Relaxed structures: Y2Au

Films of Y2Au were cut with (001) or (010) faces. Each has the bulk's composition, and bare surfaces. The in-plane lattice was held at the bulk's, and all atoms relaxed.

Y2Au (Pnma), relaxed in r2SCAN+D3(BJ):
{"group": "Pnma", "cell": {"a": 7.08, "b": 4.948, "c": 8.889}, "sites": [["Au", "4c", 0.2424, 0.25, 0.0969], ["Y", "4c", 0.0118, 0.25, 0.825], ["Y", "4c", 0.1477, 0.25, 0.4169]]}

The (001) surface of Y2Au (Pnma), 13.3 Å film, relaxed in r2SCAN:
18
Lattice="7.1387 0 0 0 4.9781 0 0 0 24.9639" pbc="T T F"
Y 6.868 1.245 6.514
Y 2.549 3.734 7.228
Au 5.41 3.734 7.353
Au 1.631 1.245 8.712
Y 4.532 1.245 8.86
Y 7.098 3.734 9.581
Y 3.489 3.734 10.943
Y 1.06 1.245 11.735
Au 5.308 1.245 11.655
Y 6.079 3.734 13.229
Au 1.831 3.734 13.309
Y 3.649 1.245 14.021
Y 0.041 1.245 15.382
Y 2.606 3.734 16.104
Au 5.507 3.734 16.251
Au 1.729 1.245 17.611
Y 4.59 1.245 17.736
Y 0.271 3.734 18.45

The (001) surface of Y2Au (Pnma), 13.3 Å film, relaxed in PBEsol:
18
Lattice="7.023 0 0 0 4.9105 0 0 0 24.9639" pbc="T T F"
Y 6.783 1.228 6.547
Y 2.472 3.683 7.28
Au 5.337 3.683 7.374
Au 1.601 1.228 8.77
Y 4.48 1.228 8.865
Y 6.977 3.683 9.636
Y 3.432 3.683 10.923
Au 5.215 1.228 11.651
Y 1.068 1.228 11.755
Y 5.955 3.683 13.209
Au 1.808 3.683 13.313
Y 3.591 1.228 14.041
Y 0.046 1.228 15.328
Y 2.543 3.683 16.099
Au 5.422 3.683 16.194
Au 1.686 1.228 17.59
Y 4.551 1.228 17.684
Y 0.24 3.683 18.417

The (001) surface of Y2Au (Pnma), 13.3 Å film, relaxed in r2SCAN+D3(BJ):
18
Lattice="7.085 0 0 0 4.9475 0 0 0 24.9639" pbc="T T F"
Y 6.808 1.237 6.501
Y 2.511 3.711 7.227
Au 5.369 3.711 7.362
Au 1.606 1.237 8.723
Y 4.496 1.237 8.862
Y 7.041 3.711 9.606
Y 3.463 3.711 10.936
Y 1.063 1.237 11.742
Au 5.265 1.237 11.651
Y 6.021 3.711 13.222
Au 1.82 3.711 13.313
Y 3.622 1.237 14.028
Y 0.044 1.237 15.358
Y 2.589 3.711 16.102
Au 5.479 3.711 16.241
Au 1.716 1.237 17.602
Y 4.574 1.237 17.737
Y 0.277 3.711 18.463

The (010) surface of Y2Au (Pnma), 14.7 Å film, relaxed in r2SCAN:
36
Lattice="8.9253 0 0 0 7.1387 0 0 0 25.2675" pbc="T T F"
Y 3.688 1.004 6.359
Y 0.775 4.574 6.359
Y 7.325 0.125 6.478
Y 6.063 3.694 6.478
Au 0.864 1.699 6.776
Au 3.599 5.268 6.776
Au 5.281 1.837 8.823
Au 8.107 5.406 8.823
Y 2.85 3.422 8.908
Y 1.613 6.991 8.908
Y 8.155 2.53 8.954
Y 5.233 6.1 8.954
Y 7.388 0.09 11.407
Y 3.734 1.046 11.386
Au 0.885 1.736 11.41
Y 6 3.66 11.407
Y 0.728 4.615 11.386
Au 3.577 5.305 11.41
Au 5.348 1.834 13.857
Y 8.197 2.524 13.881
Y 2.925 3.479 13.86
Au 8.04 5.403 13.857
Y 5.191 6.093 13.881
Y 1.537 7.049 13.86
Y 3.692 1.039 16.314
Y 0.771 4.609 16.314
Y 7.313 0.148 16.36
Au 0.818 1.733 16.445
Y 6.075 3.717 16.36
Au 3.645 5.302 16.445
Au 5.327 1.87 18.491
Au 8.061 5.44 18.491
Y 2.862 3.444 18.789
Y 1.6 7.014 18.789
Y 8.151 2.565 18.909
Y 5.237 6.135 18.909

The (010) surface of Y2Au (Pnma), 14.7 Å film, relaxed in PBEsol:
36
Lattice="8.8492 0 0 0 7.023 0 0 0 25.2675" pbc="T T F"
Y 3.666 1.011 6.43
Y 0.759 4.523 6.43
Y 7.234 0.127 6.573
Y 6.039 3.639 6.573
Au 0.853 1.666 6.824
Au 3.572 5.177 6.824
Au 5.236 1.813 8.862
Au 8.038 5.325 8.862
Y 8.095 2.472 9.006
Y 2.804 3.373 8.954
Y 5.179 5.984 9.006
Y 1.62 6.884 8.954
Y 7.305 0.087 11.429
Y 3.715 1.054 11.398
Au 0.886 1.702 11.422
Y 5.969 3.599 11.429
Y 0.709 4.566 11.398
Au 3.538 5.214 11.422
Au 5.311 1.809 13.845
Y 2.88 3.424 13.839
Au 7.963 5.321 13.845
Y 1.545 6.936 13.839
Y 8.14 2.457 13.869
Y 5.134 5.969 13.869
Y 7.229 0.139 16.314
Y 3.67 1.039 16.262
Y 6.045 3.65 16.314
Y 0.754 4.551 16.262
Au 0.812 1.698 16.405
Au 3.613 5.21 16.405
Au 5.278 1.846 18.443
Au 7.996 5.357 18.443
Y 2.81 3.384 18.694
Y 1.615 6.896 18.694
Y 8.09 2.5 18.838
Y 5.184 6.012 18.838

The (010) surface of Y2Au (Pnma), 14.7 Å film, relaxed in r2SCAN+D3(BJ):
36
Lattice="8.888 0 0 0 7.085 0 0 0 25.2675" pbc="T T F"
Y 3.672 1.01 6.374
Y 0.772 4.553 6.374
Y 7.276 0.115 6.484
Y 6.056 3.658 6.484
Au 0.851 1.678 6.787
Au 3.593 5.221 6.787
Au 5.256 1.826 8.847
Au 8.076 5.369 8.847
Y 2.826 3.399 8.927
Y 1.618 6.942 8.927
Y 8.121 2.502 8.97
Y 5.211 6.044 8.97
Y 7.345 0.089 11.414
Y 3.723 1.048 11.393
Au 0.882 1.719 11.413
Y 5.988 3.631 11.414
Y 0.721 4.59 11.393
Au 3.563 5.262 11.413
Au 5.326 1.823 13.855
Y 8.167 2.495 13.875
Y 2.901 3.454 13.853
Au 8.007 5.366 13.855
Y 5.165 6.037 13.875
Y 1.544 6.996 13.853
Y 7.27 0.143 16.34
Y 3.677 1.041 16.298
Y 6.062 3.686 16.34
Y 0.767 4.583 16.298
Au 0.812 1.716 16.421
Au 3.632 5.259 16.421
Au 5.295 1.864 18.48
Au 8.037 5.406 18.48
Y 2.832 3.427 18.784
Y 1.612 6.97 18.784
Y 8.116 2.532 18.894
Y 5.216 6.075 18.894
